Relaxed structures: TlNiAlF6

Biaxial strain was applied to TlNiAlF6 in the (0001) plane. Positive strain is tensile. The atoms and the rest of the lattice relaxed, so that the only stress is the imposed one.

TlNiAlF6 (P312), spin-polarized, relaxed in HSE06 (VASP):
{"group": "P312", "cell": {"a": 5.16, "c": 6.162}, "sites": [["Al", "1f", "2/3", "1/3", 0.5], ["F", "6l", 0.3914, 0.0286, 0.667], ["Ni", "1d", "1/3", "2/3", 0.5], ["Tl", "1a", 0, 0, 0]]}

TlNiAlF6 (P312), spin-polarized, relaxed in PBEsol+U (SIESTA):
{"group": "P312", "cell": {"a": 5.143, "c": 5.944}, "sites": [["Al", "1f", "2/3", "1/3", 0.5], ["F", "6l", 0.3885, 0.0243, 0.6761], ["Ni", "1d", "1/3", "2/3", 0.5], ["Tl", "1a", 0, 0, 0]]}

TlNiAlF6 (P312), +1.2% biaxial strain in the (0001) plane, spin-polarized, relaxed in HSE06 (VASP):
{"group": "P312", "cell": {"a": 5.223, "c": 6.089}, "sites": [["Al", "1f", "2/3", "1/3", 0.5], ["F", "6l", 0.3947, 0.0291, 0.6681], ["Ni", "1d", "1/3", "2/3", 0.5], ["Tl", "1a", 0, 0, 0]]}

TlNiAlF6 (P312), +1.2% biaxial strain in the (0001) plane, spin-polarized, relaxed in PBEsol (Quantum ESPRESSO):
{"group": "P312", "cell": {"a": 5.186, "c": 5.962}, "sites": [["Al", "1f", "2/3", "1/3", 0.5], ["F", "6l", 0.391, 0.0262, 0.6725], ["Ni", "1d", "1/3", "2/3", 0.5], ["Tl", "1a", 0, 0, 0]]}

TlNiAlF6 (P312), +1.2% biaxial strain in the (0001) plane, spin-polarized, relaxed in r2SCAN (VASP):
{"group": "P312", "cell": {"a": 5.175, "c": 5.988}, "sites": [["Al", "1f", "2/3", "1/3", 0.5], ["F", "6l", 0.3919, 0.0281, 0.6711], ["Ni", "1d", "1/3", "2/3", 0.5], ["Tl", "1a", 0, 0, 0]]}

TlNiAlF6 (P312), +1.2% biaxial strain in the (0001) plane, spin-polarized, relaxed in PBEsol+U (SIESTA):
{"group": "P312", "cell": {"a": 5.205, "c": 5.86}, "sites": [["Al", "1f", "2/3", "1/3", 0.5], ["F", "6l", 0.392, 0.0246, 0.6778], ["Ni", "1d", "1/3", "2/3", 0.5], ["Tl", "1a", 0, 0, 0]]}

TlNiAlF6 (P312), +2.4% biaxial strain in the (0001) plane, spin-polarized, relaxed in HSE06 (VASP):
{"group": "P312", "cell": {"a": 5.285, "c": 6.02}, "sites": [["Al", "1f", "2/3", "1/3", 0.5], ["F", "6l", 0.3977, 0.0297, 0.6693], ["Ni", "1d", "1/3", "2/3", 0.5], ["Tl", "1a", 0, 0, 0]]}

TlNiAlF6 (P312), +2.4% biaxial strain in the (0001) plane, spin-polarized, relaxed in PBEsol (Quantum ESPRESSO):
{"group": "P312", "cell": {"a": 5.247, "c": 5.886}, "sites": [["Al", "1f", "2/3", "1/3", 0.5], ["F", "6l", 0.394, 0.0267, 0.6737], ["Ni", "1d", "1/3", "2/3", 0.5], ["Tl", "1a", 0, 0, 0]]}

TlNiAlF6 (P312), +2.4% biaxial strain in the (0001) plane, spin-polarized, relaxed in r2SCAN (VASP):
{"group": "P312", "cell": {"a": 5.236, "c": 5.91}, "sites": [["Al", "1f", "2/3", "1/3", 0.5], ["F", "6l", 0.3951, 0.0286, 0.6725], ["Ni", "1d", "1/3", "2/3", 0.5], ["Tl", "1a", 0, 0, 0]]}

TlNiAlF6 (P312), +2.4% biaxial strain in the (0001) plane, spin-polarized, relaxed in PBEsol+U (SIESTA):
{"group": "P312", "cell": {"a": 5.267, "c": 5.775}, "sites": [["Al", "1f", "2/3", "1/3", 0.5], ["F", "6l", 0.3955, 0.025, 0.6797], ["Ni", "1d", "1/3", "2/3", 0.5], ["Tl", "1a", 0, 0, 0]]}

TlNiAlF6 (P312), +3.6% biaxial strain in the (0001) plane, spin-polarized, relaxed in HSE06 (VASP):
{"group": "P312", "cell": {"a": 5.346, "c": 5.955}, "sites": [["Al", "1f", "2/3", "1/3", 0.5], ["F", "6l", 0.4004, 0.0303, 0.6703], ["Ni", "1d", "1/3", "2/3", 0.5], ["Tl", "1a", 0, 0, 0]]}

TlNiAlF6 (P312), +3.6% biaxial strain in the (0001) plane, spin-polarized, relaxed in PBEsol (Quantum ESPRESSO):
{"group": "P312", "cell": {"a": 5.309, "c": 5.809}, "sites": [["Al", "1f", "2/3", "1/3", 0.5], ["F", "6l", 0.3968, 0.0272, 0.6751], ["Ni", "1d", "1/3", "2/3", 0.5], ["Tl", "1a", 0, 0, 0]]}

TlNiAlF6 (P312), +3.6% biaxial strain in the (0001) plane, spin-polarized, relaxed in r2SCAN (VASP):
{"group": "P312", "cell": {"a": 5.297, "c": 5.832}, "sites": [["Al", "1f", "2/3", "1/3", 0.5], ["F", "6l", 0.3981, 0.0291, 0.674], ["Ni", "1d", "1/3", "2/3", 0.5], ["Tl", "1a", 0, 0, 0]]}

TlNiAlF6 (P312), +3.6% biaxial strain in the (0001) plane, spin-polarized, relaxed in PBEsol+U (SIESTA):
{"group": "P312", "cell": {"a": 5.328, "c": 5.692}, "sites": [["Al", "1f", "2/3", "1/3", 0.5], ["F", "6l", 0.3982, 0.0253, 0.6813], ["Ni", "1d", "1/3", "2/3", 0.5], ["Tl", "1a", 0, 0, 0]]}

TlNiAlF6 (P312), +3.6% biaxial strain in the (0001) plane, other dimensions held, spin-polarized, relaxed in HSE06 (VASP):
{"group": "P312", "cell": {"a": 5.346, "c": 6.162}, "sites": [["Al", "1f", "2/3", "1/3", 0.5], ["F", "6l", 0.4, 0.0305, 0.6653], ["Ni", "1d", "1/3", "2/3", 0.5], ["Tl", "1a", 0, 0, 0]]}

TlNiAlF6 (P312), +3.6% biaxial strain in the (0001) plane, other dimensions held, spin-polarized, relaxed in PBEsol (Quantum ESPRESSO):
{"group": "P312", "cell": {"a": 5.309, "c": 6.036}, "sites": [["Al", "1f", "2/3", "1/3", 0.5], ["F", "6l", 0.396, 0.0274, 0.6692], ["Ni", "1d", "1/3", "2/3", 0.5], ["Tl", "1a", 0, 0, 0]]}

TlNiAlF6 (P312), +3.6% biaxial strain in the (0001) plane, other dimensions held, spin-polarized, relaxed in r2SCAN (VASP):
{"group": "P312", "cell": {"a": 5.297, "c": 6.066}, "sites": [["Al", "1f", "2/3", "1/3", 0.5], ["F", "6l", 0.397, 0.0293, 0.6679], ["Ni", "1d", "1/3", "2/3", 0.5], ["Tl", "1a", 0, 0, 0]]}

TlNiAlF6 (P312), +3.6% biaxial strain in the (0001) plane, other dimensions held, spin-polarized, relaxed in PBEsol+U (SIESTA):
{"group": "P312", "cell": {"a": 5.328, "c": 5.944}, "sites": [["Al", "1f", "2/3", "1/3", 0.5], ["F", "6l", 0.3966, 0.0255, 0.6743], ["Ni", "1d", "1/3", "2/3", 0.5], ["Tl", "1a", 0, 0, 0]]}
